Relaxed structures: Ba2MnGa2O6

In Ba2MnGa2O6 at 5 GPa, every Ba atom was replaced by Sr or Pb. Each began in the structure of Ba2MnGa2O6, and the atoms and the lattice relaxed at 5 GPa within its symmetry.

Ba2MnGa2O6 (R-3m), at 5 GPa, spin-polarized, relaxed in r2SCAN (VASP):
{"group": "R-3m", "cell": {"a": 5.713, "c": 16.326}, "sites": [["Ba", "6c", 0, 0, 0.2253], ["Ga", "6c", 0, 0, 0.4298], ["Mn", "3a", 0, 0, 0], ["O", "18h", 0.0277, 0.5139, 0.7371]]}

Ba2MnGa2O6 (R-3m), at 5 GPa, spin-polarized, relaxed in PBEsol (VASP):
{"group": "R-3m", "cell": {"a": 5.691, "c": 16.159}, "sites": [["Ba", "6c", 0, 0, 0.2231], ["Ga", "6c", 0, 0, 0.4291], ["Mn", "3a", 0, 0, 0], ["O", "18h", 0.0299, 0.515, 0.7381]]}

Sr2MnGa2O6 (R-3m), at 5 GPa, spin-polarized, relaxed in r2SCAN (VASP):
{"group": "R-3m", "cell": {"a": 5.672, "c": 15.925}, "sites": [["Ga", "6c", 0, 0, 0.4285], ["Mn", "3a", 0, 0, 0], ["O", "18h", 0.0324, 0.5162, 0.7411], ["Sr", "6c", 0, 0, 0.214]]}

Sr2MnGa2O6 (R-3m), at 5 GPa, spin-polarized, relaxed in PBEsol (VASP):
{"group": "R-3m", "cell": {"a": 5.655, "c": 15.829}, "sites": [["Ga", "6c", 0, 0, 0.4279], ["Mn", "3a", 0, 0, 0], ["O", "18h", 0.0338, 0.5169, 0.7415], ["Sr", "6c", 0, 0, 0.2125]]}

Pb2MnGa2O6 (R-3m), at 5 GPa, spin-polarized, relaxed in r2SCAN (VASP):
{"group": "R-3m", "cell": {"a": 5.759, "c": 15.443}, "sites": [["Ga", "6c", 0, 0, 0.4035], ["Mn", "3a", 0, 0, 0], ["O", "18h", 0.0223, 0.5111, 0.7541], ["Pb", "6c", 0, 0, 0.2046]]}

Pb2MnGa2O6 (R-3m), at 5 GPa, spin-polarized, relaxed in PBEsol (VASP) (doubtful):
{"group": "R-3m", "cell": {"a": 5.59, "c": 15.519}, "sites": [["Ga", "6c", 0, 0, 0.3788], ["Mn", "3a", 0, 0, 0], ["O", "18h", 0.0302, 0.5151, 0.7459], ["Pb", "6c", 0, 0, 0.2027]]}
